Trigonal Sr2PtSe from first principles

This crystal was modelled from Ba2PtSe (R-3m) by replacing Ba by Sr.

The geometry is from r2SCAN (VASP, 520 eV cutoff) under symmetry constraints. Single-point runs followed with the hybrid HSE06 (VASP).

Computing times, on virtual CPUs of a shared Intel Xeon server
Method | k-points | One run
r2SCAN (VASP) | 7×7×7 | not given
mBJ (VASP) | 7×7×7 | not given
TASK (GPAW) | 7×7×7 | 5.6 min on 2 CPUs
HSE06 (VASP) | 4×4×4 | not given
DD-RSH-CAM (VASP) | 4×4×4 | not given
One run is the wall time to compute the 4-atom cell from scratch, at fixed geometry with those k-points, plus any analysis of its bands, orbitals and charges, which differs between methods. One run of DD-RSH-CAM (VASP) leaves out the run for its permittivity.

Spin-orbit coupling is left out of the gap, though the crystal holds Pt. A mobility here is the drift mobility that phonons alone allow, with no impurities, defects or alloy disorder; a Hall mobility can be 0.6 to 2 times that. It is from the Boltzmann equation at the r2SCAN geometry, with bands fitted to a separate HSE06 run and spin–orbit coupling added. The phonons and couplings are PBEsol's, as the program for them takes no meta-GGA. The phonons are adjusted to match the speeds of sound and zone-centre vibrations of r2SCAN (VASP), and PBEsol's permittivity is lowered by a rule tuned to measured ones. In tests with r2SCAN the mobility was 0.7 to 1.2 times the highest measured one for the purest crystals (Si, Ge, GaAs and InP). Across 33 crystals this ratio was typically 1.3, as it was with PBEsol, and between 0.8 and 5 in four cases out of five. A change of under about 10% can be numerical. For holes, two kinds of valley lie so close in energy that HSE06's usual error could change the mobility greatly.

The crystal is trigonal (R-3m). Its primitive cell in extended XYZ format, in Å:
4
Lattice="2.1893 3.792 0 -2.1893 3.792 0 0 -2.528 7.2186" pbc="T T T"
Se 0 2.528 3.609
Sr 0 0 5.435
Sr 0 5.056 1.784
Pt 0 0 0

Property | Method and value
Band gap (eV) | r2SCAN gives 1.50, HSE06 gives 1.76
Formation energy (eV/atom) | r2SCAN gives −1.512
Volume per atom (Å³) | r2SCAN gives 29.96
Electron mobility at 300 K (mean over directions), in cm²/(V s) | r2SCAN gives 138

In r2SCAN the gap is indirect; the valence edge is mainly Pt d, Se p and Pt s; the conduction edge is mainly Pt p and Sr d. TASK in the program GPAW disagrees on the band gap, giving 2.24 eV.

At 0 K, r2SCAN finds no imaginary vibration at the zone centre.